Relaxed structures from a DFT study of Ba on Si's site in SiO2 (P3221)

They can include metastable forms and reference structures, such as a clean host or a free molecule. Learned potentials proposed many of the starting structures, and made any amorphous part.

A periodic cell (BaO48Si23, net moment 2 μB), relaxed in DD-RSH-CAM:
72
Lattice="-4.9196 -8.521 0 -9.8392 0 0 0 0 -10.8317" pbc="T T T"
Si -3.695 -6.326 -10.791
Si -10.955 -2.051 -10.814
O -12.071 -6.162 -10.182
O -4.835 -1.833 -10.125
O -9.6 -6.899 -9.979
O -7.189 -5.947 -9.888
O -7.22 -2.835 -9.932
O -2.32 -2.46 -9.871
O -9.628 -1.885 -9.915
O -4.717 -6.58 -9.588
Si -10.978 -6.762 -9.209
Si -8.591 -2.847 -9.177
Si -3.654 -2.088 -9.091
O -11.586 -8.25 -8.817
Si -6.049 -6.178 -8.802
O -9.336 -4.175 -8.728
O -3.402 -0.732 -8.285
O -3.954 -3.282 -8.096
O -6.421 -7.475 -7.924
O -10.785 -5.973 -7.856
O -5.91 -4.921 -7.835
O -8.235 -2.319 -7.666
Si -9.973 -4.711 -7.341
Si -7.418 -8.515 -7.22
Si -5.047 -3.805 -7.044
Ba -13.696 -8.45 -6.896
O -13.243 -6.148 -6.883
O -10.808 -3.557 -6.604
O -5.936 -2.56 -6.63
O -1.505 -1.038 -6.503
O -8.876 -5.224 -6.318
O -8.337 -7.772 -6.178
O -4.415 -4.252 -5.634
Si -10.981 -2.321 -5.597
O -6.787 -0.32 -5.585
Si -3.674 -5.671 -5.448
Si -8.617 -6.451 -5.326
Si -6.141 -1.681 -5.277
O -9.584 -1.964 -4.899
O -4.756 -6.665 -4.707
O -7.309 -6.1 -4.508
O -12.256 -5.66 -4.453
O -2.247 -2.512 -4.498
O -4.708 -1.621 -4.532
O -9.846 -6.691 -4.365
O -7.103 -2.553 -4.284
Si -5.99 -6.482 -3.714
Si -8.543 -2.295 -3.697
Si -11.182 -6.408 -3.551
Si -3.544 -2.159 -3.625
O -9.05 -3.621 -2.976
O -6.223 -7.86 -2.946
O -11.718 -7.723 -2.832
O -3.89 -3.485 -2.82
O -5.714 -5.339 -2.656
O -8.558 -1.1 -2.622
O -3.196 -1.031 -2.541
O -10.814 -5.416 -2.352
Si -4.887 -4.251 -1.867
Si -7.179 -8.486 -1.839
Si -9.864 -4.293 -1.791
Si -7.677 -0.041 -1.814
O -5.901 -3.211 -1.23
O -8.025 -7.327 -1.147
O -10.736 -3.185 -1.06
O -13.53 -7.566 -0.968
O -6.754 -0.82 -0.756
O -4.075 -4.98 -0.704
O -8.865 -4.918 -0.711
O -1.404 -0.664 -0.689
Si -6.168 -2.143 -0.096
Si -8.415 -6.281 -0.016

A periodic cell (BaO48Si23, charge -1, net moment 1 μB), relaxed in DD-RSH-CAM:
72
Lattice="-4.9196 -8.521 0 -9.8392 0 0 0 0 -10.8317" pbc="T T T"
Si -13.4 -6.289 -10.757
Si -10.931 -2.052 -10.789
O -11.998 -6.048 -10.056
O -4.818 -1.858 -10.099
O -7.117 -5.979 -9.957
O -9.572 -6.864 -9.937
O -9.613 -1.829 -9.902
O -7.242 -2.715 -9.81
O -2.304 -2.44 -9.848
O -4.653 -6.633 -9.643
Si -8.677 -2.919 -9.159
O -9.405 -4.336 -9.109
Si -3.643 -2.107 -9.059
Si -10.867 -6.557 -9.047
Si -5.992 -6.252 -8.861
O -11.387 -8.075 -8.611
O -3.411 -0.771 -8.22
O -3.953 -3.325 -8.101
O -6.371 -7.566 -8.02
O -5.873 -4.999 -7.889
O -10.643 -5.749 -7.727
O -8.768 -2.822 -7.574
Si -9.73 -4.363 -7.416
Si -7.395 -8.501 -7.218
Ba -8.66 -0.227 -7.153
Si -5.04 -3.89 -7.066
O -13.326 -6.414 -6.911
O -5.959 -2.679 -6.614
O -10.865 -3.558 -6.526
O -8.694 -5.055 -6.374
O -1.522 -0.997 -6.431
O -8.284 -7.642 -6.247
O -4.376 -4.397 -5.701
O -6.756 -0.38 -5.658
Si -10.979 -2.305 -5.564
Si -3.692 -5.851 -5.499
Si -8.551 -6.302 -5.412
Si -6.126 -1.739 -5.302
O -9.584 -1.9 -4.866
O -4.77 -6.747 -4.65
O -4.683 -1.664 -4.579
O -9.785 -6.571 -4.452
O -7.269 -6.027 -4.508
O -12.274 -5.778 -4.506
O -2.226 -2.514 -4.431
O -7.09 -2.542 -4.261
Si -6.008 -6.516 -3.689
Si -8.531 -2.23 -3.691
Si -11.123 -6.394 -3.616
Si -3.561 -2.202 -3.615
O -6.331 -7.903 -2.97
O -9.045 -3.536 -2.947
O -11.529 -7.741 -2.849
O -3.982 -3.52 -2.834
O -5.704 -5.441 -2.557
O -8.483 -1.011 -2.644
O -3.263 -1.1 -2.492
O -10.836 -5.346 -2.436
Si -9.848 -4.289 -1.808
Si -4.899 -4.302 -1.814
Si -7.535 -0.014 -1.83
Si -2.315 -0.014 -1.828
O -8.084 -7.413 -1.101
O -5.93 -3.313 -1.115
O -13.318 -7.499 -0.968
O -10.702 -3.222 -0.996
O -8.803 -4.987 -0.833
O -6.672 -0.864 -0.783
O -3.986 -4.96 -0.684
O -1.391 -0.697 -0.722
Si -8.407 -6.292 -0.012
Si -6.171 -2.175 -0.035

A periodic cell (BaO48Si23, charge +2, atomic moments summing to 1.6 μB), relaxed in r2SCAN:
72
Lattice="-4.9196 -8.521 0 -9.8392 0 0 0 0 -10.8317" pbc="T T T"
Si -3.746 -6.458 -10.721
Si -8.67 -6.402 -10.739
O -4.539 -1.983 -10.382
O -9.434 -1.924 -10.302
O -12.222 -6.121 -9.95
O -6.926 -3.008 -9.962
O -7.346 -6.09 -9.868
O -9.789 -7.057 -9.717
O -4.814 -6.975 -9.606
O -2.06 -2.383 -9.625
Si -8.225 -2.326 -9.341
Si -3.584 -2.287 -9.118
O -7.662 -0.802 -8.998
Si -6.181 -6.517 -8.875
Si -11.019 -6.331 -8.934
O -10.462 -4.91 -8.442
O -4.051 -3.646 -8.387
O -6.567 -7.876 -8.057
O -8.751 -2.993 -7.962
O -3.66 -1.112 -7.999
O -5.915 -5.366 -7.77
O -11.587 -7.108 -7.491
Si -9.772 -4.077 -7.274
Si -5.043 -4.125 -7.217
O -12.826 -6.36 -7.107
Si -2.778 -0.09 -7.146
Ba -9.061 -0.201 -6.967
O -5.98 -2.914 -6.676
O -8.686 -7.547 -6.479
O -10.943 -3.236 -6.546
O -8.994 -4.955 -6.178
O -1.808 -0.807 -6.032
O -4.188 -4.566 -5.892
O -6.727 -0.599 -5.638
Si -3.412 -5.91 -5.506
Si -8.58 -6.322 -5.421
Si -11.07 -2.17 -5.352
Si -6.045 -2.077 -5.294
O -7.044 -6.189 -4.945
O -4.537 -6.929 -4.824
O -9.554 -1.871 -4.822
O -11.939 -5.859 -4.64
O -4.602 -1.959 -4.613
O -7.139 -2.657 -4.259
O -9.523 -6.685 -4.167
O -2.102 -2.629 -4.128
Si -5.927 -6.692 -3.901
Si -8.591 -2.387 -3.584
Si -10.988 -6.545 -3.511
Si -3.538 -2.356 -3.458
O -6.46 -7.995 -3.1
O -11.592 -7.947 -2.999
O -9.113 -3.748 -2.905
O -5.666 -5.566 -2.803
O -3.814 -3.777 -2.781
O -8.528 -1.199 -2.506
O -3.462 -1.134 -2.417
O -10.957 -5.54 -2.261
Si -7.392 -8.508 -1.853
Si -4.948 -4.47 -1.891
Si -7.538 -0.122 -1.816
Si -10.034 -4.352 -1.702
O -5.965 -3.294 -1.471
O -8.301 -7.364 -1.154
O -10.988 -3.179 -1.15
O -13.361 -7.568 -1.03
O -6.556 -0.864 -0.779
O -1.514 -0.604 -0.698
O -4.327 -5.118 -0.559
O -9.157 -4.966 -0.483
Si -5.966 -2.255 -0.244
Si -10.953 -2.016 -0.045

A periodic cell (BaO48Si23, charge +1, atomic moments summing to 0.8 μB), relaxed in r2SCAN:
72
Lattice="-4.9196 -8.521 0 -9.8392 0 0 0 0 -10.8317" pbc="T T T"
Si -13.568 -6.461 -10.727
Si -8.677 -6.424 -10.726
O -4.543 -1.973 -10.376
O -9.426 -2.02 -10.334
O -6.965 -3.004 -9.99
O -12.212 -6.127 -9.947
O -7.358 -6.087 -9.86
O -9.786 -7.08 -9.698
O -4.831 -6.93 -9.638
O -2.069 -2.406 -9.623
Si -8.183 -2.192 -9.311
Si -3.59 -2.283 -9.115
Si -6.182 -6.507 -8.873
Si -11.016 -6.339 -8.923
O -7.664 -0.753 -8.895
O -10.438 -4.905 -8.481
O -4.079 -3.633 -8.376
O -6.55 -7.874 -8.07
O -8.754 -2.964 -7.962
O -3.637 -1.111 -7.993
O -5.935 -5.356 -7.764
O -11.577 -7.039 -7.447
Si -9.754 -4.06 -7.311
Si -5.075 -4.107 -7.207
Si -2.747 -0.089 -7.15
O -12.83 -6.296 -7.105
Ba -8.966 -0.206 -6.984
O -6.013 -2.913 -6.654
O -10.943 -3.256 -6.554
O -8.655 -7.545 -6.485
O -8.986 -4.957 -6.208
O -1.785 -0.807 -6.036
O -4.221 -4.545 -5.881
O -6.714 -0.585 -5.647
Si -3.441 -5.887 -5.507
Si -8.581 -6.314 -5.437
Si -11.053 -2.178 -5.371
Si -6.075 -2.05 -5.284
O -7.061 -6.173 -4.913
O -4.546 -6.902 -4.796
O -9.546 -1.906 -4.813
O -11.963 -5.843 -4.644
O -4.617 -1.951 -4.612
O -9.547 -6.683 -4.199
O -7.129 -2.695 -4.232
O -2.107 -2.627 -4.157
Si -5.936 -6.683 -3.881
Si -8.581 -2.411 -3.577
Si -11.008 -6.553 -3.538
Si -3.542 -2.361 -3.481
O -6.461 -7.994 -3.084
O -11.612 -7.956 -3.03
O -9.124 -3.761 -2.886
O -5.685 -5.569 -2.767
O -3.817 -3.794 -2.825
O -8.531 -1.211 -2.507
O -3.452 -1.151 -2.426
O -10.968 -5.565 -2.276
Si -4.934 -4.462 -1.892
Si -7.538 -0.131 -1.825
Si -2.462 -0.016 -1.839
Si -10.057 -4.374 -1.698
O -5.928 -3.281 -1.461
O -11.039 -3.222 -1.151
O -8.295 -7.404 -1.126
O -13.354 -7.566 -1.044
O -6.534 -0.859 -0.808
O -1.501 -0.646 -0.7
O -4.268 -5.109 -0.582
O -9.182 -5.012 -0.497
Si -5.985 -2.252 -0.218
Si -10.933 -2.062 -0.035

A periodic cell (BaO48Si23, charge -2), relaxed in r2SCAN:
72
Lattice="-4.9196 -8.521 0 -9.8392 0 0 0 0 -10.8317" pbc="T T T"
Si -8.41 -6.286 -10.816
Si -13.321 -6.18 -10.764
Si -10.922 -2.068 -10.812
Si -6.15 -2.032 -10.817
O -11.835 -5.931 -10.225
O -4.696 -1.758 -10.192
O -6.995 -5.975 -10.088
O -9.495 -1.921 -10.067
O -9.453 -6.97 -9.831
O -7.103 -2.673 -9.668
O -2.207 -2.471 -9.738
O -4.519 -6.541 -9.572
Si -8.61 -2.974 -9.173
Si -10.913 -6.764 -9.103
O -9.219 -4.47 -9.131
Si -3.625 -2.126 -9.052
O -11.539 -8.18 -8.872
Si -5.948 -6.251 -8.879
O -4.054 -3.4 -8.183
O -6.359 -7.641 -8.147
O -3.444 -0.842 -8.108
O -10.74 -5.791 -7.805
O -6.026 -5.008 -7.843
O -8.934 -2.815 -7.597
Si -9.807 -4.442 -7.456
Ba -8.394 -0.284 -7.366
Si -2.413 -0.009 -7.216
Si -5.13 -3.885 -7.065
O -3.877 -6.501 -6.871
O -6.034 -2.623 -6.616
O -10.969 -3.64 -6.528
O -8.742 -5.058 -6.361
O -1.439 -1.007 -6.409
O -8.17 -7.63 -6.215
O -4.387 -4.337 -5.689
Si -10.916 -2.354 -5.572
Si -3.75 -5.844 -5.468
O -6.726 -0.281 -5.53
Si -8.485 -6.289 -5.387
Si -6.082 -1.675 -5.26
O -9.471 -1.978 -4.924
O -12.14 -5.79 -4.74
O -4.556 -1.63 -4.671
O -7.181 -5.916 -4.515
O -9.679 -6.651 -4.379
O -4.642 -6.618 -4.322
O -2.117 -2.542 -4.345
O -6.967 -2.524 -4.143
Si -11.116 -6.436 -3.696
Si -8.48 -2.252 -3.67
Si -6.027 -6.478 -3.551
Si -3.531 -2.262 -3.62
O -6.41 -7.95 -3.002
O -9.015 -3.59 -2.957
O -11.574 -7.768 -2.907
O -4.08 -3.614 -2.932
O -8.57 -1.016 -2.609
O -10.923 -5.346 -2.504
O -3.31 -1.204 -2.406
O -5.889 -5.456 -2.312
Si -12.534 -8.478 -1.834
Si -9.917 -4.305 -1.837
Si -4.983 -4.249 -1.758
Si -2.384 -0.036 -1.805
O -8.176 -7.391 -1.162
O -13.412 -7.365 -1.052
O -10.841 -3.202 -1.107
O -5.982 -3.16 -1.134
O -8.889 -4.98 -0.809
O -6.732 -0.747 -0.742
O -1.426 -0.647 -0.651
O -3.995 -4.801 -0.611
